Relaxed structures: HfZr2S3Se3

One point defect at a time was put into a sheet of HfZr2S3Se3: S vacancy (next to 1 Hf and 2 Zr); Zr vacancy (site 2 of 2). The perfect cell has 27 atoms. Its lattice was held, and the atoms relaxed.

A sheet of HfZr2S3Se3, relaxed in r2SCAN (VASP):
27
Lattice="8.464 7.3359 0 -10.5837 3.666 0 0 0 16.0567" pbc="T T F"
Se -1.422 1.628 6.536
Se -4.924 2.855 6.528
Se -8.471 4.073 6.531
Se 1.406 4.074 6.531
Se -2.129 5.295 6.536
Se -5.631 6.522 6.528
Se 4.246 6.523 6.528
Se 0.7 7.742 6.531
Se -2.835 8.962 6.536
Hf -3.53 1.222 8.125
Zr -7.048 2.445 8.141
Hf -4.236 4.889 8.125
Hf 5.641 4.89 8.125
Zr -7.755 6.113 8.141
Zr 2.122 6.114 8.141
Zr -0.713 3.666 8.152
Zr -1.42 7.333 8.152
Zr 8.457 7.335 8.152
S 0.709 2.038 9.534
S -2.86 3.252 9.504
S -6.318 4.488 9.515
S 3.559 4.489 9.515
S 0.002 5.706 9.534
S -3.566 6.92 9.504
S 6.311 6.921 9.504
S 2.853 8.156 9.515
S -0.704 9.373 9.534

A sheet of HfZr2S3Se3, relaxed in PBEsol (GPAW):
27
Lattice="8.3198 7.2174 0 -10.4058 3.6095 0 0 0 16.0567" pbc="T T F"
Se -1.39 1.604 6.516
Se -4.849 2.809 6.507
Se -8.328 4.01 6.518
Se 1.382 4.009 6.518
Se -2.085 5.213 6.516
Se -5.544 6.418 6.507
Se 4.166 6.417 6.507
Se 0.687 7.618 6.518
Se -2.78 8.822 6.516
Hf -3.469 1.203 8.125
Zr -6.933 2.407 8.146
Hf -4.165 4.812 8.125
Hf 5.546 4.811 8.125
Zr -7.628 6.016 8.146
Zr 2.082 6.016 8.146
Zr -0.7 3.608 8.154
Zr -1.395 7.217 8.154
Zr 8.315 7.217 8.154
S 0.695 2.005 9.544
S -2.804 3.203 9.525
S -6.222 4.416 9.532
S 3.489 4.415 9.532
S 0 5.614 9.544
S -3.499 6.812 9.525
S 6.212 6.811 9.525
S 2.793 8.024 9.532
S -0.695 9.223 9.544

A neutral S vacancy (next to 1 Hf and 2 Zr) in a sheet of HfZr2S3Se3, 27-atom cell, relaxed in r2SCAN (VASP):
26
Lattice="8.464 7.3359 0 -10.5837 3.666 0 0 0 16.0567" pbc="T T F"
Se 1.317 4.177 6.45
Se 0.655 7.613 6.45
Se -1.986 5.322 6.455
Se -1.425 1.644 6.572
Se -4.953 2.894 6.585
Se -8.434 4.08 6.563
Se -5.643 6.474 6.585
Se 4.229 6.52 6.574
Se -2.831 8.946 6.572
Zr 2.642 2.648 7.937
Hf -3.957 4.943 7.912
Zr 1.317 9.525 7.937
Hf 5.645 4.9 8.147
Hf 4.941 8.55 8.147
Zr 8.453 7.334 8.167
Zr -0.7 3.659 8.251
Zr 2.113 6.112 8.255
Zr -1.41 7.345 8.251
S 0.794 2.035 9.547
S -2.917 3.315 9.507
S 3.543 4.412 9.525
S -3.596 6.84 9.507
S 6.305 6.92 9.543
S 2.809 8.222 9.525
S -0.627 9.407 9.547
S -0.004 5.704 9.65

A neutral S vacancy (next to 1 Hf and 2 Zr) in a sheet of HfZr2S3Se3, 27-atom cell, relaxed in PBEsol (GPAW):
26
Lattice="8.3198 7.2174 0 -10.4058 3.6095 0 0 0 16.0567" pbc="T T F"
Se -4.872 2.839 6.539
Se -8.296 4.016 6.533
Se 1.286 4.12 6.457
Se -1.932 5.242 6.455
Se -5.555 6.381 6.539
Se 0.638 7.48 6.457
Se -1.387 1.629 6.552
Se 4.139 6.412 6.55
Se -2.768 8.8 6.552
Zr 2.605 2.595 7.939
Hf -3.911 4.861 7.91
Zr 1.297 9.386 7.939
Hf 5.55 4.821 8.139
Hf 4.858 8.413 8.139
Zr 8.312 7.216 8.161
Zr -0.692 3.603 8.27
Zr 2.075 6.014 8.271
Zr -1.39 7.225 8.27
S -2.876 3.266 9.527
S 3.475 4.327 9.54
S -3.543 6.727 9.527
S 2.748 8.101 9.54
S 0.789 2 9.557
S 6.209 6.811 9.556
S -0.61 9.263 9.557
S -0.005 5.613 9.682

A neutral Zr vacancy (site 2 of 2) in a sheet of HfZr2S3Se3, 27-atom cell, relaxed in r2SCAN (VASP):
26
Lattice="8.464 7.3359 0 -10.5837 3.666 0 0 0 16.0567" pbc="T T F"
Se -2.798 5.593 6.232
Se 0.497 8.428 6.243
Se -8.378 3.457 6.423
Se 0.373 5.252 6.413
Se -5.088 6.338 6.425
Se -2.92 9.049 6.519
Se -1.387 1.69 6.58
Se 4.168 6.486 6.574
Se -4.93 2.833 6.761
Zr -1.291 7.172 7.87
Hf 4.967 8.503 8.141
Hf -4.877 8.504 8.18
Zr -2.095 10.916 8.21
Zr -0.585 3.529 8.335
Zr 2.229 5.952 8.329
Zr -6.973 2.513 8.526
Hf -4.309 4.81 8.481
S 0.895 1.985 9.323
S 3.565 4.266 9.294
S -3.412 6.927 9.488
S 6.352 6.857 9.54
S -0.748 9.206 9.517
S -2.739 3.191 9.586
S -0.043 5.743 9.629
S 2.891 8.018 9.599
S -6.289 4.464 9.757

A neutral Zr vacancy (site 2 of 2) in a sheet of HfZr2S3Se3, 27-atom cell, relaxed in PBEsol (GPAW):
26
Lattice="8.3198 7.2174 0 -10.4058 3.6095 0 0 0 16.0567" pbc="T T F"
Se -2.705 5.477 6.256
Se 0.513 8.246 6.27
Se -8.221 3.409 6.431
Se 0.336 5.201 6.382
Se -5.012 6.223 6.423
Se 4.086 6.389 6.544
Se -2.865 8.908 6.489
Se -1.362 1.671 6.553
Se -4.857 2.795 6.748
Zr -1.269 7.058 7.898
Hf -4.804 8.367 8.164
Hf 4.882 8.369 8.153
Zr -2.057 10.747 8.195
Zr -0.588 3.481 8.312
Zr 2.178 5.878 8.305
Zr -6.862 2.47 8.538
Hf -4.235 4.738 8.498
S 0.904 1.967 9.301
S 3.469 4.176 9.277
S -3.347 6.832 9.513
S -0.749 9.058 9.531
S -2.679 3.128 9.617
S -0.04 5.646 9.627
S 6.259 6.74 9.552
S 2.843 7.883 9.624
S -6.22 4.415 9.774
